Computed properties of BaCuIn5 (P4/mmm)

BaCuIn5 was derived from BaPtIn5 (P4/mmm) by replacing Pt by Cu.

Method
PBEsol: plane-wave DFT, gave the structure
HSE06: hybrid DFT, relaxed for itself
MACE-MPA-0: machine-learned potential, relaxed for itself
r2SCAN: meta-GGA DFT, relaxed for itself

Computing times, on virtual CPUs of a shared AMD EPYC server
Method | k-points | One run
PBEsol | 7×7×5 | 23 s on 1 CPU
r2SCAN | 7×7×5 | 47 s on 1 CPU
HSE06 | 6×6×4 | 47 s on 4 CPUs
MACE-MPA-0 | n/a | under 1 s on 1 CPU
One run is the wall time to compute the 7-atom cell from scratch, at fixed geometry with those k-points, plus any analysis of its bands, orbitals and charges, which differs between methods.

A machine-learned potential finds that this structure, once disturbed, distorts and gains at least 26 meV per atom. PBEsol: This metal's shear constants change too much with the k-mesh or smearing to give. HSE06 tends to make a metal's bands too wide and its moments too large, so a GGA is often nearer to measurement. The density of states is a broadened average over interpolated bands, and can be 20% or more from the value at the Fermi level itself. A review of the runs doubts the density of states from HSE06, as the k-mesh, or the interpolation on it, may be too coarse.

Properties
Property | PBEsol | HSE06 | MACE-MPA-0 | r2SCAN
Formation energy (eV/atom) | −0.176 | −0.184 | −0.165 | −0.209
Volume per atom (Å³) | 25.41 | 26.76 | 27.05 | 26.44
Bulk modulus (GPa) | 47 | 40 | 37 | n/a
Density of states at E_F (states/eV per atom) | 0.49 | 0.43 | n/a | 0.48
Highest phonon at Γ (cm⁻¹) | 148 | 140 | 126 | n/a

It has no band gap in PBEsol. It has none in HSE06 either.

Stability
At 0 K, PBEsol finds no imaginary vibration at the zone centre, though MACE-MPA-0 finds it unstable, with imaginary vibration at the zone centre (down to 25i cm⁻¹).

Structure
The crystal is tetragonal (P4/mmm). Its primitive cell in extended XYZ format, in Å:
7
Lattice="4.7821 0 0 0 4.7821 0 0 0 7.7776" pbc="T T T"
In 2.391 2.391 0
In 0 2.391 2.423
In 0 2.391 5.354
In 2.391 0 2.423
In 2.391 0 5.354
Ba 0 0 0
Cu 0 0 3.889